Relaxed structures: Ti2Zr2MoC5

In Ti2Zr2MoC5, one Zr atom in 8 (site 1 of 2) was replaced by Sc, Lu or Hf. All runs used one cell of 40 atoms, in which the atoms and the lattice relaxed.

Ti2Zr2MoC5 (R3m), relaxed in vdW-DF3-opt1 (Quantum ESPRESSO):
{"group": "R3m", "cell": {"a": 3.157, "c": 38.704}, "sites": [["C", "3a", 0, 0, 0.1963], ["C", "3a", 0, 0, 0.4037], ["C", "3a", 0, 0, 0.6016], ["C", "3a", 0, 0, 0.7998], ["C", "3a", 0, 0, 0.9982], ["Mo", "3a", 0, 0, 0.4981], ["Ti", "3a", 0, 0, 0.1016], ["Ti", "3a", 0, 0, 0.3002], ["Zr", "3a", 0, 0, 0.7008], ["Zr", "3a", 0, 0, 0.8996]]}

Ti2Zr2MoC5 (R3m), relaxed in HSE06 (our DFT code):
{"group": "R3m", "cell": {"a": 3.154, "c": 38.667}, "sites": [["C", "3a", 0, 0, 0.0018], ["C", "3a", 0, 0, 0.2001], ["C", "3a", 0, 0, 0.3985], ["C", "3a", 0, 0, 0.5963], ["C", "3a", 0, 0, 0.8038], ["Mo", "3a", 0, 0, 0.5017], ["Ti", "3a", 0, 0, 0.6999], ["Ti", "3a", 0, 0, 0.8982], ["Zr", "3a", 0, 0, 0.1006], ["Zr", "3a", 0, 0, 0.2991]]}

Sc substituting for Zr (site 1 of 2) in Ti2Zr2MoC5 (R3m), 1 in 8, relaxed in r2SCAN (our DFT code):
{"group": "R3m", "cell": {"a": 6.333, "c": 38.88}, "sites": [["C", "3a", 0, 0, 0.1964], ["C", "3a", 0, 0, 0.4036], ["C", "3a", 0, 0, 0.6014], ["C", "3a", 0, 0, 0.7999], ["C", "3a", 0, 0, 0.9982], ["C", "9b", 0.0001, 0.5, 0.4036], ["C", "9b", 0.1667, 0.3335, 0.3317], ["C", "9b", 0.1671, 0.3341, 0.1334], ["C", "9b", 0.1671, 0.3342, 0.935], ["C", "9b", 0.1678, 0.3356, 0.5297], ["Mo", "3a", 0, 0, 0.4975], ["Mo", "9b", 0.004, 0.502, 0.4985], ["Sc", "3a", 0, 0, 0.8998], ["Ti", "3a", 0, 0, 0.102], ["Ti", "3a", 0, 0, 0.3], ["Ti", "9b", 0.1668, 0.3336, 0.4349], ["Ti", "9b", 0.1674, 0.3348, 0.6332], ["Zr", "3a", 0, 0, 0.7006], ["Zr", "9b", 0.0001, 0.5, 0.7007], ["Zr", "9b", 0.0006, 0.5003, 0.8996]]}

Sc substituting for Zr (site 1 of 2) in Ti2Zr2MoC5 (R3m), 1 in 8, relaxed in PBEsol (our DFT code):
{"group": "R3m", "cell": {"a": 6.28, "c": 38.596}, "sites": [["C", "3a", 0, 0, 0.1963], ["C", "3a", 0, 0, 0.4037], ["C", "3a", 0, 0, 0.6016], ["C", "3a", 0, 0, 0.7999], ["C", "3a", 0, 0, 0.9981], ["C", "9b", 0.0001, 0.5, 0.4037], ["C", "9b", 0.1667, 0.3334, 0.3315], ["C", "9b", 0.1668, 0.3336, 0.935], ["C", "9b", 0.1669, 0.3337, 0.1333], ["C", "9b", 0.1676, 0.3353, 0.5297], ["Mo", "3a", 0, 0, 0.4977], ["Mo", "9b", 0.0022, 0.5011, 0.4983], ["Sc", "3a", 0, 0, 0.8997], ["Ti", "3a", 0, 0, 0.1019], ["Ti", "3a", 0, 0, 0.3], ["Ti", "9b", 0.1667, 0.3334, 0.4349], ["Ti", "9b", 0.1673, 0.3347, 0.6332], ["Zr", "3a", 0, 0, 0.7006], ["Zr", "9b", 0.0001, 0.5, 0.7007], ["Zr", "9b", 0.0005, 0.5002, 0.8997]]}

Sc substituting for Zr (site 1 of 2) in Ti2Zr2MoC5 (R3m), 1 in 8, relaxed in HSE06 (our DFT code):
{"group": "R3m", "cell": {"a": 6.296, "c": 38.675}, "sites": [["C", "3a", 0, 0, 0.1963], ["C", "3a", 0, 0, 0.4037], ["C", "3a", 0, 0, 0.6015], ["C", "3a", 0, 0, 0.7999], ["C", "3a", 0, 0, 0.9982], ["C", "9b", 0.0001, 0.5, 0.4038], ["C", "9b", 0.1668, 0.3335, 0.3316], ["C", "9b", 0.167, 0.334, 0.1333], ["C", "9b", 0.1672, 0.3343, 0.935], ["C", "9b", 0.1678, 0.3356, 0.5297], ["Mo", "3a", 0, 0, 0.4976], ["Mo", "9b", 0.0033, 0.5016, 0.4984], ["Sc", "3a", 0, 0, 0.8997], ["Ti", "3a", 0, 0, 0.102], ["Ti", "3a", 0, 0, 0.2999], ["Ti", "9b", 0.1668, 0.3335, 0.435], ["Ti", "9b", 0.1674, 0.3347, 0.6331], ["Zr", "3a", 0, 0, 0.7006], ["Zr", "9b", 0, 0.5, 0.7007], ["Zr", "9b", 0.0006, 0.5003, 0.8994]]}

Lu substituting for Zr (site 1 of 2) in Ti2Zr2MoC5 (R3m), 1 in 8, relaxed in r2SCAN (our DFT code):
{"group": "R3m", "cell": {"a": 6.348, "c": 38.954}, "sites": [["C", "3a", 0, 0, 0.0017], ["C", "3a", 0, 0, 0.2001], ["C", "3a", 0, 0, 0.3985], ["C", "3a", 0, 0, 0.5964], ["C", "3a", 0, 0, 0.8036], ["C", "9b", 0.0001, 0.5, 0.5964], ["C", "9b", 0.0008, 0.5004, 0.0014], ["C", "9b", 0.0045, 0.5022, 0.3979], ["C", "9b", 0.1669, 0.3339, 0.5336], ["C", "9b", 0.1684, 0.3367, 0.1375], ["Lu", "3a", 0, 0, 0.1008], ["Mo", "3a", 0, 0, 0.5021], ["Mo", "9b", 0.0013, 0.5007, 0.5021], ["Ti", "3a", 0, 0, 0.6998], ["Ti", "3a", 0, 0, 0.8984], ["Ti", "9b", 0, 0.5, 0.8984], ["Ti", "9b", 0.0006, 0.5003, 0.6998], ["Zr", "3a", 0, 0, 0.2992], ["Zr", "9b", 0.0001, 0.5, 0.2992], ["Zr", "9b", 0.167, 0.3339, 0.4336]]}

Lu substituting for Zr (site 1 of 2) in Ti2Zr2MoC5 (R3m), 1 in 8, relaxed in PBEsol (our DFT code):
{"group": "R3m", "cell": {"a": 6.295, "c": 38.665}, "sites": [["C", "3a", 0, 0, 0.1963], ["C", "3a", 0, 0, 0.4037], ["C", "3a", 0, 0, 0.6017], ["C", "3a", 0, 0, 0.7998], ["C", "3a", 0, 0, 0.9983], ["C", "9b", 0, 0.5, 0.4037], ["C", "9b", 0.0004, 0.5002, 0.7997], ["C", "9b", 0.0028, 0.5014, 0.1958], ["C", "9b", 0.167, 0.334, 0.3318], ["C", "9b", 0.1687, 0.3373, 0.9356], ["Lu", "3a", 0, 0, 0.8992], ["Mo", "3a", 0, 0, 0.4978], ["Mo", "9b", 0.1672, 0.3343, 0.8312], ["Ti", "3a", 0, 0, 0.1016], ["Ti", "3a", 0, 0, 0.3003], ["Ti", "9b", 0, 0.5, 0.1015], ["Ti", "9b", 0.1668, 0.3337, 0.6336], ["Zr", "3a", 0, 0, 0.7008], ["Zr", "9b", 0, 0.5, 0.7008], ["Zr", "9b", 0.0005, 0.5003, 0.8998]]}

Lu substituting for Zr (site 1 of 2) in Ti2Zr2MoC5 (R3m), 1 in 8, relaxed in HSE06 (our DFT code):
{"group": "R3m", "cell": {"a": 6.313, "c": 38.76}, "sites": [["C", "3a", 0, 0, 0.1963], ["C", "3a", 0, 0, 0.4037], ["C", "3a", 0, 0, 0.6016], ["C", "3a", 0, 0, 0.7998], ["C", "3a", 0, 0, 0.9983], ["C", "9b", 0.0007, 0.5003, 0.7997], ["C", "9b", 0.0046, 0.5023, 0.1956], ["C", "9b", 0.1667, 0.3334, 0.7371], ["C", "9b", 0.1672, 0.3344, 0.3319], ["C", "9b", 0.1694, 0.3388, 0.9357], ["Lu", "3a", 0, 0, 0.8991], ["Mo", "3a", 0, 0, 0.4978], ["Mo", "9b", 0.1676, 0.3353, 0.8312], ["Ti", "3a", 0, 0, 0.1016], ["Ti", "3a", 0, 0, 0.3002], ["Ti", "9b", 0.1667, 0.3335, 0.435], ["Ti", "9b", 0.1669, 0.3338, 0.6336], ["Zr", "3a", 0, 0, 0.7008], ["Zr", "9b", 0.0007, 0.5003, 0.8997], ["Zr", "9b", 0.1667, 0.3334, 0.0342]]}

Hf substituting for Zr (site 1 of 2) in Ti2Zr2MoC5 (R3m), 1 in 8, relaxed in r2SCAN (our DFT code):
{"group": "R3m", "cell": {"a": 6.34, "c": 38.848}, "sites": [["C", "3a", 0, 0, 0.1962], ["C", "3a", 0, 0, 0.4036], ["C", "3a", 0, 0, 0.6014], ["C", "3a", 0, 0, 0.7998], ["C", "3a", 0, 0, 0.9982], ["C", "9b", 0.0003, 0.5001, 0.9981], ["C", "9b", 0.0019, 0.5009, 0.6012], ["C", "9b", 0.1667, 0.3334, 0.7369], ["C", "9b", 0.167, 0.334, 0.1334], ["C", "9b", 0.1681, 0.3363, 0.53], ["Hf", "3a", 0, 0, 0.8999], ["Mo", "3a", 0, 0, 0.4981], ["Mo", "9b", 0.0029, 0.5015, 0.4983], ["Ti", "3a", 0, 0, 0.1019], ["Ti", "3a", 0, 0, 0.3], ["Ti", "9b", 0.1667, 0.3334, 0.6334], ["Ti", "9b", 0.1667, 0.3334, 0.435], ["Zr", "3a", 0, 0, 0.7008], ["Zr", "9b", 0, 0.5, 0.7008], ["Zr", "9b", 0.1667, 0.3334, 0.2328]]}

Hf substituting for Zr (site 1 of 2) in Ti2Zr2MoC5 (R3m), 1 in 8, relaxed in PBEsol (our DFT code):
{"group": "R3m", "cell": {"a": 6.289, "c": 38.561}, "sites": [["C", "3a", 0, 0, 0.1962], ["C", "3a", 0, 0, 0.4037], ["C", "3a", 0, 0, 0.6016], ["C", "3a", 0, 0, 0.7998], ["C", "3a", 0, 0, 0.9981], ["C", "9b", 0.0002, 0.5001, 0.9981], ["C", "9b", 0.0017, 0.5009, 0.6014], ["C", "9b", 0.1667, 0.3334, 0.737], ["C", "9b", 0.1669, 0.3337, 0.1333], ["C", "9b", 0.1678, 0.3356, 0.5299], ["Hf", "3a", 0, 0, 0.8997], ["Mo", "3a", 0, 0, 0.4982], ["Mo", "9b", 0.0015, 0.5007, 0.4982], ["Ti", "3a", 0, 0, 0.1018], ["Ti", "3a", 0, 0, 0.3], ["Ti", "9b", 0, 0.5, 0.1017], ["Ti", "9b", 0.1667, 0.3334, 0.6335], ["Zr", "3a", 0, 0, 0.7008], ["Zr", "9b", 0.1667, 0.3333, 0.0341], ["Zr", "9b", 0.1667, 0.3333, 0.2328]]}

Hf substituting for Zr (site 1 of 2) in Ti2Zr2MoC5 (R3m), 1 in 8, relaxed in vdW-DF3-opt1 (Quantum ESPRESSO):
{"group": "R3m", "cell": {"a": 6.309, "c": 38.677}, "sites": [["C", "3a", 0, 0, 0.0019], ["C", "3a", 0, 0, 0.2003], ["C", "3a", 0, 0, 0.3984], ["C", "3a", 0, 0, 0.5963], ["C", "3a", 0, 0, 0.8037], ["C", "9b", 0.0001, 0.5, 0.5963], ["C", "9b", 0.0004, 0.5002, 0.2001], ["C", "9b", 0.0025, 0.5012, 0.8033], ["C", "9b", 0.1668, 0.3336, 0.3353], ["C", "9b", 0.1675, 0.3351, 0.732], ["Hf", "3a", 0, 0, 0.1002], ["Mo", "3a", 0, 0, 0.5018], ["Mo", "9b", 0.1675, 0.3351, 0.8351], ["Ti", "3a", 0, 0, 0.7], ["Ti", "3a", 0, 0, 0.8982], ["Ti", "9b", 0.0001, 0.5001, 0.6999], ["Ti", "9b", 0.1667, 0.3333, 0.2317], ["Zr", "3a", 0, 0, 0.2992], ["Zr", "9b", 0.1667, 0.3333, 0.4338], ["Zr", "9b", 0.1667, 0.3333, 0.6326]]}

Hf substituting for Zr (site 1 of 2) in Ti2Zr2MoC5 (R3m), 1 in 8, relaxed in HSE06 (our DFT code):
{"group": "R3m", "cell": {"a": 6.304, "c": 38.646}, "sites": [["C", "3a", 0, 0, 0.1962], ["C", "3a", 0, 0, 0.4037], ["C", "3a", 0, 0, 0.6015], ["C", "3a", 0, 0, 0.7998], ["C", "3a", 0, 0, 0.9982], ["C", "9b", 0.0001, 0.5001, 0.9981], ["C", "9b", 0.0012, 0.5006, 0.6013], ["C", "9b", 0.1667, 0.3334, 0.737], ["C", "9b", 0.1669, 0.3337, 0.1334], ["C", "9b", 0.1677, 0.3354, 0.5298], ["Hf", "3a", 0, 0, 0.8996], ["Mo", "3a", 0, 0, 0.4982], ["Mo", "9b", 0.0019, 0.501, 0.4983], ["Ti", "3a", 0, 0, 0.1019], ["Ti", "3a", 0, 0, 0.3], ["Ti", "9b", 0, 0.5, 0.3001], ["Ti", "9b", 0, 0.5, 0.1018], ["Zr", "3a", 0, 0, 0.7008], ["Zr", "9b", 0, 0.5, 0.8993], ["Zr", "9b", 0, 0.5, 0.7008]]}
